Relaxed structures: MgLaZnIn

The amount of Hg in MgLaZnIn was varied, by putting it in place of one In atom in cells of 32 and 16 atoms. In each cell the atoms and the lattice relaxed.

MgLaZnIn (F-43m), relaxed in SG4 (VASP):
{"group": "F-43m", "cell": {"a": 7.235}, "sites": [["In", "4d", 0.25, 0.25, 0.75], ["La", "4a", 0, 0, 0], ["Mg", "4b", 0, 0, 0.5], ["Zn", "4c", 0.25, 0.25, 0.25]]}

MgLaZnIn (F-43m), relaxed in AM05 (Quantum ESPRESSO):
{"group": "F-43m", "cell": {"a": 7.251}, "sites": [["In", "4d", 0.25, 0.25, 0.75], ["La", "4a", 0, 0, 0], ["Mg", "4b", 0, 0, 0.5], ["Zn", "4c", 0.25, 0.25, 0.25]]}

MgLaZnIn (F-43m), relaxed in HSE06 (our DFT code):
{"group": "F-43m", "cell": {"a": 7.349}, "sites": [["In", "4d", 0.25, 0.25, 0.75], ["La", "4a", 0, 0, 0], ["Mg", "4b", 0, 0, 0.5], ["Zn", "4c", 0.25, 0.25, 0.25]]}

Hg substituting for In in MgLaZnIn (F-43m), 12.5% Hg, relaxed in r2SCAN (our DFT code):
{"group": "F-43m", "cell": {"a": 14.628}, "sites": [["Hg", "4a", 0, 0, 0], ["In", "4b", 0, 0, 0.5], ["In", "24g", 0.0005, 0.25, 0.25], ["La", "16e", 0.1236, 0.1236, 0.1236], ["La", "16e", 0.1253, 0.1253, 0.6253], ["Mg", "16e", 0.1243, 0.1243, 0.8757], ["Mg", "16e", 0.1252, 0.1252, 0.3748], ["Zn", "4c", 0.25, 0.25, 0.25], ["Zn", "4d", 0.25, 0.25, 0.75], ["Zn", "24f", 0, 0, 0.2507]]}

Hg substituting for In in MgLaZnIn (F-43m), 12.5% Hg, relaxed in PBEsol (our DFT code):
{"group": "F-43m", "cell": {"a": 14.457}, "sites": [["Hg", "4a", 0, 0, 0], ["In", "4b", 0, 0, 0.5], ["In", "24g", 0.0003, 0.25, 0.25], ["La", "16e", 0.1238, 0.1238, 0.1238], ["La", "16e", 0.1252, 0.1252, 0.6252], ["Mg", "16e", 0.1241, 0.1241, 0.8759], ["Mg", "16e", 0.1252, 0.1252, 0.3748], ["Zn", "4c", 0.25, 0.25, 0.25], ["Zn", "4d", 0.25, 0.25, 0.75], ["Zn", "24f", 0, 0, 0.2507]]}

Hg substituting for In in MgLaZnIn (F-43m), 12.5% Hg, relaxed in SG4 (VASP):
{"group": "F-43m", "cell": {"a": 14.45}, "sites": [["Hg", "4a", 0, 0, 0], ["In", "4b", 0, 0, 0.5], ["In", "24g", 0.0003, 0.25, 0.25], ["La", "16e", 0.1238, 0.1238, 0.1238], ["La", "16e", 0.1253, 0.1253, 0.6253], ["Mg", "16e", 0.1241, 0.1241, 0.8759], ["Mg", "16e", 0.1252, 0.1252, 0.3748], ["Zn", "4c", 0.25, 0.25, 0.25], ["Zn", "4d", 0.25, 0.25, 0.75], ["Zn", "24f", 0, 0, 0.2508]]}

Hg substituting for In in MgLaZnIn (F-43m), 12.5% Hg, relaxed in HSE06 (our DFT code):
{"group": "F-43m", "cell": {"a": 14.658}, "sites": [["Hg", "4a", 0, 0, 0], ["In", "4b", 0, 0, 0.5], ["In", "24g", 0.0007, 0.25, 0.75], ["La", "16e", 0.1233, 0.1233, 0.1233], ["La", "16e", 0.1252, 0.1252, 0.6252], ["Mg", "16e", 0.1243, 0.1243, 0.3757], ["Mg", "16e", 0.1256, 0.1256, 0.8744], ["Zn", "4c", 0.25, 0.25, 0.25], ["Zn", "4d", 0.25, 0.25, 0.75], ["Zn", "24f", 0, 0, 0.2521]]}

Hg substituting for In in MgLaZnIn (F-43m), 25% Hg, relaxed in r2SCAN (our DFT code):
{"group": "P-43m", "cell": {"a": 7.294}, "sites": [["Hg", "1b", 0.5, 0.5, 0.5], ["In", "3d", 0, 0, 0.5], ["La", "4e", 0.2529, 0.2529, 0.7471], ["Mg", "4e", 0.2508, 0.2508, 0.2508], ["Zn", "1a", 0, 0, 0], ["Zn", "3c", 0, 0.5, 0.5]]}

Hg substituting for In in MgLaZnIn (F-43m), 25% Hg, relaxed in PBEsol (our DFT code):
{"group": "P-43m", "cell": {"a": 7.211}, "sites": [["Hg", "1b", 0.5, 0.5, 0.5], ["In", "3d", 0, 0, 0.5], ["La", "4e", 0.2526, 0.2526, 0.7474], ["Mg", "4e", 0.2514, 0.2514, 0.2514], ["Zn", "1a", 0, 0, 0], ["Zn", "3c", 0, 0.5, 0.5]]}

Hg substituting for In in MgLaZnIn (F-43m), 25% Hg, relaxed in SG4 (VASP):
{"group": "P-43m", "cell": {"a": 7.209}, "sites": [["Hg", "1b", 0.5, 0.5, 0.5], ["In", "3d", 0, 0, 0.5], ["La", "4e", 0.2526, 0.2526, 0.7474], ["Mg", "4e", 0.2513, 0.2513, 0.2513], ["Zn", "1a", 0, 0, 0], ["Zn", "3c", 0, 0.5, 0.5]]}

Hg substituting for In in MgLaZnIn (F-43m), 25% Hg, relaxed in AM05 (Quantum ESPRESSO):
{"group": "P-43m", "cell": {"a": 7.227}, "sites": [["Hg", "1b", 0.5, 0.5, 0.5], ["In", "3d", 0, 0, 0.5], ["La", "4e", 0.2526, 0.2526, 0.7474], ["Mg", "4e", 0.2512, 0.2512, 0.2512], ["Zn", "1a", 0, 0, 0], ["Zn", "3c", 0, 0.5, 0.5]]}
